Relaxed structures: Ti3Pt

Biaxial strain was applied to Ti3Pt in the (111) plane. Positive strain is tensile. The atoms and the rest of the lattice relaxed, so that the only stress is the imposed one.

Ti3Pt (Pm-3n), relaxed in MS-B86bl (VASP):
{"group": "Pm-3n", "cell": {"a": 5.028}, "sites": [["Pt", "2a", 0, 0, 0], ["Ti", "6c", 0, 0.5, 0.25]]}

Ti3Pt (Pm-3n), relaxed in HSEsol+SOC (our DFT code):
{"group": "Pm-3n", "cell": {"a": 4.967}, "sites": [["Pt", "2a", 0, 0, 0], ["Ti", "6c", 0, 0.5, 0.25]]}

Ti3Pt (Pm-3n), -2% biaxial strain in the (111) plane, relaxed in r2SCAN (our DFT code):
{"group": "R-3c", "cell": {"a": 6.96, "c": 8.89}, "sites": [["Pt", "6b", 0, 0, 0], ["Ti", "18e", 0, 0.2524, 0.75]]}

Ti3Pt (Pm-3n), -2% biaxial strain in the (111) plane, relaxed in PBEsol (our DFT code):
{"group": "R-3c", "cell": {"a": 6.904, "c": 8.811}, "sites": [["Pt", "6b", 0, 0, 0], ["Ti", "18e", 0, 0.2517, 0.75]]}

Ti3Pt (Pm-3n), -2% biaxial strain in the (111) plane, relaxed in LDA (VASP):
{"group": "R-3c", "cell": {"a": 6.843, "c": 8.739}, "sites": [["Pt", "6b", 0, 0, 0], ["Ti", "18e", 0, 0.2516, 0.75]]}

Ti3Pt (Pm-3n), -2% biaxial strain in the (111) plane, relaxed in MS-B86bl (VASP):
{"group": "R-3c", "cell": {"a": 6.969, "c": 8.886}, "sites": [["Pt", "6b", 0, 0, 0], ["Ti", "18e", 0, 0.252, 0.75]]}

Ti3Pt (Pm-3n), -2% biaxial strain in the (111) plane, relaxed in HSEsol+SOC (our DFT code):
{"group": "R-3c", "cell": {"a": 6.885, "c": 8.801}, "sites": [["Pt", "6b", 0, 0, 0], ["Ti", "18e", 0, 0.2537, 0.75]]}

Ti3Pt (Pm-3n), -2% biaxial strain in the (111) plane, relaxed in HSE06 (our DFT code):
{"group": "R-3c", "cell": {"a": 6.947, "c": 8.885}, "sites": [["Pt", "6b", 0, 0, 0], ["Ti", "18e", 0, 0.2539, 0.75]]}

Ti3Pt (Pm-3n), -1% biaxial strain in the (111) plane, relaxed in r2SCAN (our DFT code):
{"group": "R-3c", "cell": {"a": 7.031, "c": 8.795}, "sites": [["Pt", "6b", 0, 0, 0], ["Ti", "18e", 0, 0.2513, 0.75]]}

Ti3Pt (Pm-3n), -1% biaxial strain in the (111) plane, relaxed in PBEsol (our DFT code):
{"group": "R-3c", "cell": {"a": 6.974, "c": 8.721}, "sites": [["Pt", "6b", 0, 0, 0], ["Ti", "18e", 0, 0.251, 0.75]]}

Ti3Pt (Pm-3n), -1% biaxial strain in the (111) plane, relaxed in LDA (VASP):
{"group": "R-3c", "cell": {"a": 6.913, "c": 8.648}, "sites": [["Pt", "6b", 0, 0, 0], ["Ti", "18e", 0, 0.2511, 0.75]]}

Ti3Pt (Pm-3n), -1% biaxial strain in the (111) plane, relaxed in MS-B86bl (VASP):
{"group": "R-3c", "cell": {"a": 7.04, "c": 8.798}, "sites": [["Pt", "6b", 0, 0, 0], ["Ti", "18e", 0, 0.2509, 0.75]]}

Ti3Pt (Pm-3n), -1% biaxial strain in the (111) plane, relaxed in HSEsol+SOC (our DFT code):
{"group": "R-3c", "cell": {"a": 6.955, "c": 8.706}, "sites": [["Pt", "6b", 0, 0, 0], ["Ti", "18e", 0, 0.2522, 0.75]]}

Ti3Pt (Pm-3n), -1% biaxial strain in the (111) plane, relaxed in HSE06 (our DFT code):
{"group": "R-3c", "cell": {"a": 7.018, "c": 8.783}, "sites": [["Pt", "6b", 0, 0, 0], ["Ti", "18e", 0, 0.2517, 0.75]]}

Ti3Pt (Pm-3n), +1% biaxial strain in the (111) plane, relaxed in r2SCAN (our DFT code):
{"group": "R-3c", "cell": {"a": 7.173, "c": 8.597}, "sites": [["Pt", "6b", 0, 0, 0], ["Ti", "18e", 0, 0.2481, 0.25]]}

Ti3Pt (Pm-3n), +1% biaxial strain in the (111) plane, relaxed in PBEsol (our DFT code):
{"group": "R-3c", "cell": {"a": 7.115, "c": 8.532}, "sites": [["Pt", "6b", 0, 0, 0], ["Ti", "18e", 0, 0.2486, 0.25]]}

Ti3Pt (Pm-3n), +1% biaxial strain in the (111) plane, relaxed in LDA (VASP):
{"group": "R-3c", "cell": {"a": 7.053, "c": 8.454}, "sites": [["Pt", "6b", 0, 0, 0], ["Ti", "18e", 0, 0.2487, 0.25]]}

Ti3Pt (Pm-3n), +1% biaxial strain in the (111) plane, relaxed in MS-B86bl (VASP):
{"group": "R-3c", "cell": {"a": 7.182, "c": 8.616}, "sites": [["Pt", "6b", 0, 0, 0], ["Ti", "18e", 0, 0.2492, 0.25]]}

Ti3Pt (Pm-3n), +1% biaxial strain in the (111) plane, relaxed in HSEsol+SOC (our DFT code):
{"group": "R-3c", "cell": {"a": 7.095, "c": 8.494}, "sites": [["Pt", "6b", 0, 0, 0], ["Ti", "18e", 0, 0.247, 0.25]]}

Ti3Pt (Pm-3n), +1% biaxial strain in the (111) plane, relaxed in HSE06 (our DFT code):
{"group": "R-3c", "cell": {"a": 7.16, "c": 8.567}, "sites": [["Pt", "6b", 0, 0, 0], ["Ti", "18e", 0, 0.2468, 0.25]]}

Ti3Pt (Pm-3n), +2% biaxial strain in the (111) plane, relaxed in r2SCAN (our DFT code):
{"group": "R-3c", "cell": {"a": 7.244, "c": 8.503}, "sites": [["Pt", "6b", 0, 0, 0], ["Ti", "18e", 0, 0.2465, 0.25]]}

Ti3Pt (Pm-3n), +2% biaxial strain in the (111) plane, relaxed in PBEsol (our DFT code):
{"group": "R-3c", "cell": {"a": 7.186, "c": 8.441}, "sites": [["Pt", "6b", 0, 0, 0], ["Ti", "18e", 0, 0.2474, 0.25]]}

Ti3Pt (Pm-3n), +2% biaxial strain in the (111) plane, relaxed in LDA (VASP):
{"group": "R-3c", "cell": {"a": 7.122, "c": 8.363}, "sites": [["Pt", "6b", 0, 0, 0], ["Ti", "18e", 0, 0.2474, 0.25]]}

Ti3Pt (Pm-3n), +2% biaxial strain in the (111) plane, relaxed in MS-B86bl (VASP):
{"group": "R-3c", "cell": {"a": 7.253, "c": 8.525}, "sites": [["Pt", "6b", 0, 0, 0], ["Ti", "18e", 0, 0.2481, 0.25]]}

Ti3Pt (Pm-3n), +2% biaxial strain in the (111) plane, relaxed in HSEsol+SOC (our DFT code):
{"group": "R-3c", "cell": {"a": 7.166, "c": 8.4}, "sites": [["Pt", "6b", 0, 0, 0], ["Ti", "18e", 0, 0.2454, 0.25]]}

Ti3Pt (Pm-3n), +2% biaxial strain in the (111) plane, relaxed in HSE06 (our DFT code):
{"group": "R-3c", "cell": {"a": 7.23, "c": 8.472}, "sites": [["Pt", "6b", 0, 0, 0], ["Ti", "18e", 0, 0.2452, 0.25]]}

Ti3Pt (Pm-3n), +2% biaxial strain in the (111) plane, other dimensions held, relaxed in r2SCAN (our DFT code):
{"group": "R-3c", "cell": {"a": 7.244, "c": 8.699}, "sites": [["Pt", "6b", 0, 0, 0], ["Ti", "18e", 0, 0.248, 0.25]]}

Ti3Pt (Pm-3n), +2% biaxial strain in the (111) plane, other dimensions held, relaxed in PBEsol (our DFT code):
{"group": "R-3c", "cell": {"a": 7.186, "c": 8.628}, "sites": [["Pt", "6b", 0, 0, 0], ["Ti", "18e", 0, 0.2484, 0.25]]}

Ti3Pt (Pm-3n), +2% biaxial strain in the (111) plane, other dimensions held, relaxed in LDA (VASP):
{"group": "R-3c", "cell": {"a": 7.122, "c": 8.552}, "sites": [["Pt", "6b", 0, 0, 0], ["Ti", "18e", 0, 0.2484, 0.25]]}

Ti3Pt (Pm-3n), +2% biaxial strain in the (111) plane, other dimensions held, relaxed in MS-B86bl (VASP):
{"group": "R-3c", "cell": {"a": 7.253, "c": 8.709}, "sites": [["Pt", "6b", 0, 0, 0], ["Ti", "18e", 0, 0.2492, 0.25]]}

Ti3Pt (Pm-3n), +2% biaxial strain in the (111) plane, other dimensions held, relaxed in HSEsol+SOC (our DFT code):
{"group": "R-3c", "cell": {"a": 7.166, "c": 8.604}, "sites": [["Pt", "6b", 0, 0, 0], ["Ti", "18e", 0, 0.2468, 0.25]]}

Ti3Pt (Pm-3n), +2% biaxial strain in the (111) plane, other dimensions held, relaxed in HSE06 (our DFT code):
{"group": "R-3c", "cell": {"a": 7.23, "c": 8.682}, "sites": [["Pt", "6b", 0, 0, 0], ["Ti", "18e", 0, 0.2467, 0.25]]}
